Relaxed structures: ScCu4P2

The outermost plane of Cu on both faces of a (11-20) film of ScCu4P2 was replaced by Co, Ag or Au. The film has 28 atoms in its cell. They relaxed, at the in-plane lattice that an earlier step gave it.

A (11-20) film of ScCu4P2, about 8 Å thick (on the ordered crystal's own axes), relaxed in PBEsol:
28
Lattice="7.2896 0.0001 0 -2.0914 6.4312 0 0 0 18.8573" pbc="T T F"
Cu 4.881 0.215 6.419
Cu 3.473 2.336 6.422
Cu 1.725 4.096 6.422
Cu 0.317 6.216 6.419
P 1.195 1.745 6.502
P 4.004 4.686 6.502
Sc -1.046 3.216 6.731
Sc 0 0 8.264
P 5.126 1.583 8.321
P 0.072 4.848 8.321
Cu 2.891 1.028 8.42
Cu 2.307 5.403 8.42
Cu 1.111 2.776 8.584
Cu 4.087 3.655 8.584
Cu 5.133 0.44 10.273
Cu 0.066 5.992 10.273
Cu 3.353 2.187 10.437
Cu 1.845 4.244 10.437
P 1.118 1.633 10.537
P 4.08 4.799 10.537
Sc -1.046 3.216 10.593
Sc 0 0 12.127
Cu 2.771 0.88 12.435
P 5.049 1.47 12.356
Cu 1.363 3.001 12.439
Cu 3.836 3.431 12.439
P 0.149 4.961 12.356
Cu 2.427 5.551 12.435

A (11-20) film of ScCu4P2, about 8 Å thick (on the ordered crystal's own axes), relaxed in r2SCAN:
28
Lattice="7.2896 0.0001 0 -2.0914 6.4312 0 0 0 18.8573" pbc="T T F"
Cu 4.873 0.206 6.385
Cu 3.47 2.322 6.354
Cu 1.728 4.109 6.354
Cu 0.325 6.226 6.385
P 1.185 1.754 6.479
P 4.013 4.678 6.479
Sc -1.046 3.216 6.699
Sc 0 0 8.238
P 5.14 1.572 8.322
P 0.058 4.859 8.322
Cu 2.908 1.046 8.396
Cu 2.29 5.385 8.396
Cu 1.134 2.798 8.574
Cu 4.065 3.633 8.574
Cu 5.11 0.417 10.284
Cu 0.088 6.014 10.284
P 1.104 1.643 10.535
Cu 3.335 2.17 10.461
Cu 1.863 4.262 10.461
P 4.094 4.788 10.535
Sc -1.046 3.216 10.619
Sc 0 0 12.158
P 5.059 1.462 12.379
P 0.139 4.969 12.379
Cu 2.774 0.893 12.503
Cu 1.371 3.01 12.473
Cu 3.827 3.421 12.473
Cu 2.424 5.538 12.503

A (11-20) film of ScCu4P2, about 8 Å thick (on the ordered crystal's own axes), with Co for the outermost Cu, spin-polarized, relaxed in PBEsol:
28
Lattice="7.2896 0.0001 0 -2.0914 6.4312 0 0 0 19.0219" pbc="T T F"
P 1.351 1.838 6.549
P 3.848 4.593 6.549
Co 4.826 0.119 6.588
Co 0.372 6.312 6.588
Sc -1.046 3.216 6.715
Co 3.537 2.308 6.758
Co 1.661 4.123 6.758
Sc 0 0 8.287
P 5.056 1.549 8.286
P 0.142 4.882 8.286
Cu 2.774 0.958 8.626
Cu 2.424 5.474 8.626
Cu 1.007 2.671 8.679
Cu 4.192 3.76 8.679
Cu 5.237 0.545 10.343
Cu -0.039 5.887 10.343
Cu 3.47 2.258 10.395
Cu 1.728 4.173 10.395
P 1.188 1.666 10.736
Sc -1.046 3.216 10.735
P 4.01 4.765 10.736
Sc 0 0 12.307
Co 2.707 0.908 12.264
Co 2.492 5.524 12.264
Co 1.418 3.097 12.434
Co 3.781 3.335 12.434
P 4.893 1.378 12.473
P 0.305 5.054 12.473

A (11-20) film of ScCu4P2, about 8 Å thick (on the ordered crystal's own axes), with Co for the outermost Cu, spin-polarized, relaxed in r2SCAN (doubtful):
28
Lattice="7.2896 0.0001 0 -2.0914 6.4312 0 0 0 19.0219" pbc="T T F"
Co 4.844 0.224 6.542
P 1.282 1.758 6.538
P 3.916 4.673 6.538
Co 0.354 6.207 6.542
Co 3.561 2.327 6.577
Co 1.637 4.105 6.577
Sc -1.046 3.216 6.694
Sc 0 0 8.293
P 5.118 1.596 8.355
P 0.08 4.836 8.355
Cu 2.882 1.008 8.527
Cu 2.316 5.423 8.527
Cu 1.134 2.739 8.664
Cu 4.065 3.692 8.664
Cu 5.11 0.477 10.358
Cu 0.088 5.955 10.358
Cu 3.362 2.207 10.495
Cu 1.836 4.224 10.495
P 1.126 1.62 10.667
Sc -1.046 3.216 10.729
P 4.073 4.811 10.667
Sc 0 0 12.328
Co 2.683 0.889 12.445
Co 2.516 5.542 12.445
P 4.962 1.458 12.484
Co 1.399 2.992 12.48
Co 3.799 3.44 12.48
P 0.236 4.974 12.484

A (11-20) film of ScCu4P2, about 8 Å thick (on the ordered crystal's own axes), with Ag for the outermost Cu, relaxed in PBEsol:
28
Lattice="7.2896 0.0001 0 -2.0914 6.4312 0 0 0 19.0219" pbc="T T F"
Ag 3.53 2.278 5.963
Ag 1.669 4.153 5.963
Ag 5.109 0.219 6.091
Ag 0.089 6.212 6.091
P 1.027 1.787 6.624
P 4.171 4.644 6.624
Sc -1.046 3.216 6.855
Sc 0 0 8.398
Cu 2.86 1.057 8.381
Cu 2.338 5.375 8.381
P 5.118 1.534 8.489
P 0.08 4.898 8.489
Cu 1.171 2.891 8.633
Cu 4.027 3.541 8.633
Cu 5.073 0.325 10.389
Cu 0.126 6.106 10.389
P 1.125 1.682 10.532
P 4.073 4.749 10.532
Cu 3.384 2.159 10.641
Sc -1.046 3.216 10.624
Cu 1.814 4.272 10.641
Sc 0 0 12.167
P 5.217 1.429 12.398
P -0.019 5.003 12.398
Ag 1.135 2.997 12.931
Ag 4.063 3.435 12.931
Ag 2.714 0.937 13.059
Ag 2.484 5.494 13.059

A (11-20) film of ScCu4P2, about 8 Å thick (on the ordered crystal's own axes), with Ag for the outermost Cu, relaxed in r2SCAN:
28
Lattice="7.2896 0.0001 0 -2.0914 6.4312 0 0 0 19.0219" pbc="T T F"
Ag 3.602 2.312 5.739
Ag 1.597 4.119 5.739
Ag 5.078 0.142 5.779
Ag 0.121 6.289 5.779
P 1.056 1.794 6.648
P 4.142 4.637 6.648
Sc -1.046 3.216 6.842
Sc 0 0 8.332
Cu 2.82 1.044 8.273
Cu 2.378 5.387 8.273
P 5.085 1.496 8.453
P 0.113 4.935 8.453
Cu 1.181 2.925 8.654
Cu 4.017 3.507 8.654
Cu 5.063 0.291 10.368
Cu 0.136 6.14 10.368
P 1.159 1.72 10.569
P 4.04 4.712 10.569
Cu 3.424 2.171 10.749
Sc -1.046 3.216 10.69
Cu 1.774 4.26 10.749
Sc 0 0 12.179
P 5.188 1.422 12.374
P 0.01 5.01 12.374
Ag 1.166 3.073 13.243
Ag 4.032 3.358 13.243
Ag 2.642 0.903 13.283
Ag 2.556 5.528 13.283

A (11-20) film of ScCu4P2, about 8 Å thick (on the ordered crystal's own axes), with Au for the outermost Cu, relaxed in PBEsol:
28
Lattice="7.2896 0.0001 0 -2.0914 6.4312 0 0 0 19.0219" pbc="T T F"
Au 3.617 2.331 5.919
Au 1.581 4.1 5.919
Au 5.109 0.202 6.187
Au 0.089 6.229 6.187
P 1.012 1.781 6.488
P 4.186 4.65 6.488
Sc -1.046 3.216 6.753
Sc 0 0 8.36
Cu 2.885 1.029 8.452
Cu 2.314 5.402 8.452
P 5.131 1.596 8.58
Cu 1.149 2.827 8.551
Cu 4.049 3.605 8.551
P 0.068 4.835 8.58
P 1.113 1.619 10.442
P 4.085 4.812 10.442
Cu 5.095 0.389 10.47
Cu 0.103 6.042 10.47
Cu 3.359 2.187 10.57
Cu 1.839 4.245 10.57
Sc -1.046 3.216 10.662
Sc 0 0 12.269
P 5.232 1.435 12.534
P -0.034 4.997 12.534
Au 1.135 3.014 12.835
Au 4.063 3.418 12.835
Au 2.627 0.885 13.103
Au 2.571 5.547 13.103

A (11-20) film of ScCu4P2, about 8 Å thick (on the ordered crystal's own axes), with Au for the outermost Cu, relaxed in r2SCAN:
28
Lattice="7.2896 0.0001 0 -2.0914 6.4312 0 0 0 19.0219" pbc="T T F"
Au 3.742 2.403 5.646
Au 1.456 4.028 5.646
Au 5.054 0.126 5.956
Au 0.144 6.306 5.956
P 1.056 1.794 6.534
P 4.142 4.638 6.534
Sc -1.046 3.216 6.706
Sc 0 0 8.291
Cu 2.849 1.023 8.39
Cu 2.349 5.408 8.39
P 5.101 1.568 8.546
P 0.097 4.863 8.546
Cu 1.158 2.85 8.572
Cu 4.041 3.581 8.572
Cu 5.086 0.366 10.45
P 1.143 1.647 10.476
P 4.056 4.784 10.476
Cu 0.112 6.065 10.45
Cu 3.395 2.193 10.632
Cu 1.803 4.239 10.632
Sc -1.046 3.216 10.731
Sc 0 0 12.316
P 5.188 1.422 12.488
P 0.011 5.009 12.488
Au 1.19 3.09 13.066
Au 4.008 3.341 13.066
Au 2.502 0.813 13.376
Au 2.696 5.618 13.376
